Relaxed structures: ZrCo5

One point defect at a time was put into ZrCo5: Co vacancy (16-fold site); Zr vacancy; Co-on-Zr antisite. The perfect cell has 24 atoms. Its lattice was held, and the atoms relaxed.

ZrCo5 (F-43m), spin-polarized, relaxed in GAM (VASP):
{"group": "F-43m", "cell": {"a": 6.773}, "sites": [["Co", "4d", 0.25, 0.25, 0.75], ["Co", "16e", 0.1243, 0.1243, 0.3757], ["Zr", "4a", 0, 0, 0]]}

A neutral Co vacancy (16-fold site) in ZrCo5 (F-43m), 24-atom cell, spin-polarized, relaxed in r2SCAN (VASP):
{"group": "P-43m", "cell": {"a": 6.715}, "sites": [["Co", "3d", 0, 0, 0.5], ["Co", "4e", 0.1241, 0.1241, 0.1241], ["Co", "12i", 0.1206, 0.3722, 0.3722], ["Zr", "4e", 0.2538, 0.2538, 0.7462]]}

A neutral Co vacancy (16-fold site) in ZrCo5 (F-43m), 24-atom cell, spin-polarized, relaxed in PBEsol (VASP):
{"group": "P-43m", "cell": {"a": 6.619}, "sites": [["Co", "3d", 0, 0, 0.5], ["Co", "4e", 0.1248, 0.1248, 0.1248], ["Co", "12i", 0.1175, 0.3697, 0.3697], ["Zr", "4e", 0.2576, 0.2576, 0.7424]]}

A neutral Co vacancy (16-fold site) in ZrCo5 (F-43m), 24-atom cell, spin-polarized, relaxed in GAM (VASP):
{"group": "P-43m", "cell": {"a": 6.773}, "sites": [["Co", "3d", 0, 0, 0.5], ["Co", "4e", 0.1248, 0.1248, 0.1248], ["Co", "12i", 0.122, 0.3719, 0.3719], ["Zr", "4e", 0.2517, 0.2517, 0.7483]]}

A neutral Zr vacancy in ZrCo5 (F-43m), 24-atom cell, spin-polarized, relaxed in r2SCAN (VASP):
{"group": "P-43m", "cell": {"a": 6.715}, "sites": [["Co", "4e", 0.2306, 0.2306, 0.7694], ["Co", "4e", 0.3757, 0.3757, 0.3757], ["Co", "12i", 0.122, 0.122, 0.3693], ["Zr", "3c", 0, 0.5, 0.5]]}

A neutral Zr vacancy in ZrCo5 (F-43m), 24-atom cell, spin-polarized, relaxed in PBEsol (VASP):
{"group": "P-43m", "cell": {"a": 6.619}, "sites": [["Co", "4e", 0.2425, 0.2425, 0.7575], ["Co", "4e", 0.376, 0.376, 0.376], ["Co", "12i", 0.1214, 0.1214, 0.3681], ["Zr", "3c", 0, 0.5, 0.5]]}

A neutral Zr vacancy in ZrCo5 (F-43m), 24-atom cell, spin-polarized, relaxed in GAM (VASP):
{"group": "P-43m", "cell": {"a": 6.773}, "sites": [["Co", "4e", 0.2509, 0.2509, 0.7491], ["Co", "4e", 0.3756, 0.3756, 0.3756], ["Co", "12i", 0.1221, 0.1221, 0.3694], ["Zr", "3c", 0, 0.5, 0.5]]}

A neutral Co-on-Zr antisite in ZrCo5 (F-43m), 24-atom cell, spin-polarized, relaxed in r2SCAN (VASP):
{"group": "P-43m", "cell": {"a": 6.715}, "sites": [["Co", "1a", 0, 0, 0], ["Co", "4e", 0.2372, 0.2372, 0.7628], ["Co", "4e", 0.3752, 0.3752, 0.3752], ["Co", "12i", 0.1206, 0.1206, 0.3673], ["Zr", "3c", 0, 0.5, 0.5]]}

A neutral Co-on-Zr antisite in ZrCo5 (F-43m), 24-atom cell, spin-polarized, relaxed in PBEsol (VASP):
{"group": "P-43m", "cell": {"a": 6.619}, "sites": [["Co", "1a", 0, 0, 0], ["Co", "4e", 0.2363, 0.2363, 0.7637], ["Co", "4e", 0.3759, 0.3759, 0.3759], ["Co", "12i", 0.1207, 0.1207, 0.3678], ["Zr", "3c", 0, 0.5, 0.5]]}

A neutral Co-on-Zr antisite in ZrCo5 (F-43m), 24-atom cell, spin-polarized, relaxed in GAM (VASP):
{"group": "P-43m", "cell": {"a": 6.773}, "sites": [["Co", "1a", 0, 0, 0], ["Co", "4e", 0.2422, 0.2422, 0.7578], ["Co", "4e", 0.3753, 0.3753, 0.3753], ["Co", "12i", 0.1206, 0.1206, 0.3681], ["Zr", "3c", 0, 0.5, 0.5]]}
